Relaxed structures: PtPd2Ni5

One point defect at a time was put into PtPd2Ni5: Ni vacancy (site 4 of 5); Ni vacancy (site 5 of 5); Pd-on-Pt antisite. The perfect cell has 32 atoms. Its lattice was held, and the atoms relaxed.

A neutral Ni vacancy (site 4 of 5) in PtPd2Ni5 (Pmm2), 32-atom cell, spin-polarized, relaxed in r2SCAN:
{"group": "Fmm2", "cell": {"a": 7.427, "b": 14.394, "c": 14.836}, "sites": [["Ni", "4a", 0, 0, 0.1242], ["Ni", "4a", 0, 0, 0.3763], ["Ni", "4a", 0, 0, 0.8738], ["Ni", "8b", 0.25, 0.25, 0.2542], ["Ni", "8b", 0.25, 0.25, 0.496], ["Ni", "8c", 0, 0.2497, 0.1239], ["Ni", "8c", 0, 0.2498, 0.8749], ["Ni", "8d", 0.2484, 0, 0.2593], ["Ni", "8d", 0.2485, 0, 0.4912], ["Ni", "16e", 0.2497, 0.1262, 0.8754], ["Pd", "8c", 0, 0.124, 0.2534], ["Pd", "8c", 0, 0.125, 0.7555], ["Pd", "16e", 0.2439, 0.121, 0.6256], ["Pt", "8c", 0, 0.1231, 0.9964], ["Pt", "8c", 0, 0.126, 0.4941]]}

A neutral Ni vacancy (site 4 of 5) in PtPd2Ni5 (Pmm2), 32-atom cell, spin-polarized, relaxed in PBEsol:
{"group": "Fmm2", "cell": {"a": 7.37, "b": 14.341, "c": 14.708}, "sites": [["Ni", "4a", 0, 0, 0.1241], ["Ni", "4a", 0, 0, 0.3757], ["Ni", "4a", 0, 0, 0.8749], ["Ni", "8b", 0.25, 0.25, 0.2532], ["Ni", "8b", 0.25, 0.25, 0.4969], ["Ni", "8c", 0, 0.2498, 0.875], ["Ni", "8c", 0, 0.25, 0.6242], ["Ni", "8d", 0.2481, 0, 0.2588], ["Ni", "8d", 0.2492, 0, 0.4917], ["Ni", "16e", 0.2497, 0.1264, 0.8753], ["Pd", "8c", 0, 0.124, 0.7548], ["Pd", "8c", 0, 0.1251, 0.2537], ["Pd", "16e", 0.2442, 0.1201, 0.6255], ["Pt", "8c", 0, 0.1248, 0.9961], ["Pt", "8c", 0, 0.1249, 0.4947]]}

A neutral Ni vacancy (site 5 of 5) in PtPd2Ni5 (Pmm2), 32-atom cell, spin-polarized, relaxed in r2SCAN:
{"group": "Fmm2", "cell": {"a": 7.427, "b": 14.394, "c": 14.836}, "sites": [["Ni", "4a", 0, 0, 0.1258], ["Ni", "4a", 0, 0, 0.6229], ["Ni", "4a", 0, 0, 0.8743], ["Ni", "8b", 0.25, 0.25, 0.2568], ["Ni", "8b", 0.25, 0.25, 0.4938], ["Ni", "8c", 0, 0.2483, 0.3753], ["Ni", "8c", 0, 0.2498, 0.6232], ["Ni", "8d", 0.245, 0, 0.7552], ["Ni", "8d", 0.2474, 0, 0.4937], ["Ni", "16e", 0.2491, 0.1247, 0.8754], ["Pd", "8c", 0, 0.1192, 0.258], ["Pd", "8c", 0, 0.1267, 0.7556], ["Pd", "16e", 0.2499, 0.1248, 0.6258], ["Pt", "8c", 0, 0.1228, 0.4919], ["Pt", "8c", 0, 0.1235, 0.9952]]}

A neutral Ni vacancy (site 5 of 5) in PtPd2Ni5 (Pmm2), 32-atom cell, spin-polarized, relaxed in PBEsol:
{"group": "Fmm2", "cell": {"a": 7.37, "b": 14.341, "c": 14.708}, "sites": [["Ni", "4a", 0, 0, 0.1254], ["Ni", "4a", 0, 0, 0.6223], ["Ni", "4a", 0, 0, 0.8751], ["Ni", "8b", 0.25, 0.25, 0.256], ["Ni", "8b", 0.25, 0.25, 0.4942], ["Ni", "8c", 0, 0.2482, 0.3752], ["Ni", "8c", 0, 0.2499, 0.6238], ["Ni", "8d", 0.2459, 0, 0.7557], ["Ni", "8d", 0.2498, 0, 0.9937], ["Ni", "16e", 0.2485, 0.1249, 0.8753], ["Pd", "8c", 0, 0.1195, 0.2587], ["Pd", "8c", 0, 0.1258, 0.7547], ["Pd", "16e", 0.2496, 0.1249, 0.1257], ["Pt", "8c", 0, 0.121, 0.4919], ["Pt", "8c", 0, 0.1252, 0.9953]]}

A neutral Pd-on-Pt antisite in PtPd2Ni5 (Pmm2), 32-atom cell, spin-polarized, relaxed in r2SCAN:
{"group": "Fmm2", "cell": {"a": 7.427, "b": 14.394, "c": 14.836}, "sites": [["Ni", "8b", 0.25, 0.25, 0.2503], ["Ni", "8c", 0, 0.1246, 0.2498], ["Ni", "8c", 0, 0.125, 0.4997], ["Ni", "8c", 0, 0.125, 0.7502], ["Ni", "8c", 0, 0.1252, 0.9987], ["Ni", "8d", 0.2496, 0, 0.7501], ["Ni", "16e", 0.248, 0.1254, 0.8691], ["Ni", "16e", 0.249, 0.1252, 0.1311], ["Pd", "4a", 0, 0, 0.1309], ["Pd", "4a", 0, 0, 0.3713], ["Pd", "4a", 0, 0, 0.6282], ["Pd", "8b", 0.25, 0.25, 0.0007], ["Pd", "8c", 0, 0.2485, 0.6301], ["Pd", "8d", 0.2485, 0, 0.0004], ["Pt", "4a", 0, 0, 0.869], ["Pt", "8c", 0, 0.2468, 0.3699]]}

A neutral Pd-on-Pt antisite in PtPd2Ni5 (Pmm2), 32-atom cell, spin-polarized, relaxed in PBEsol:
{"group": "Fmm2", "cell": {"a": 7.37, "b": 14.341, "c": 14.708}, "sites": [["Ni", "8b", 0.25, 0.25, 0.2503], ["Ni", "8c", 0, 0.1248, 0.2499], ["Ni", "8c", 0, 0.1249, 0.9988], ["Ni", "8c", 0, 0.1251, 0.7502], ["Ni", "8c", 0, 0.1252, 0.4998], ["Ni", "8d", 0.2496, 0, 0.7501], ["Ni", "16e", 0.2491, 0.1252, 0.8693], ["Ni", "16e", 0.25, 0.1249, 0.6308], ["Pd", "4a", 0, 0, 0.1301], ["Pd", "4a", 0, 0, 0.3702], ["Pd", "4a", 0, 0, 0.6295], ["Pd", "8b", 0.25, 0.25, 0.0006], ["Pd", "8c", 0, 0.2498, 0.1298], ["Pd", "8d", 0.2496, 0, 0.5003], ["Pt", "4a", 0, 0, 0.87], ["Pt", "8c", 0, 0.2489, 0.37]]}
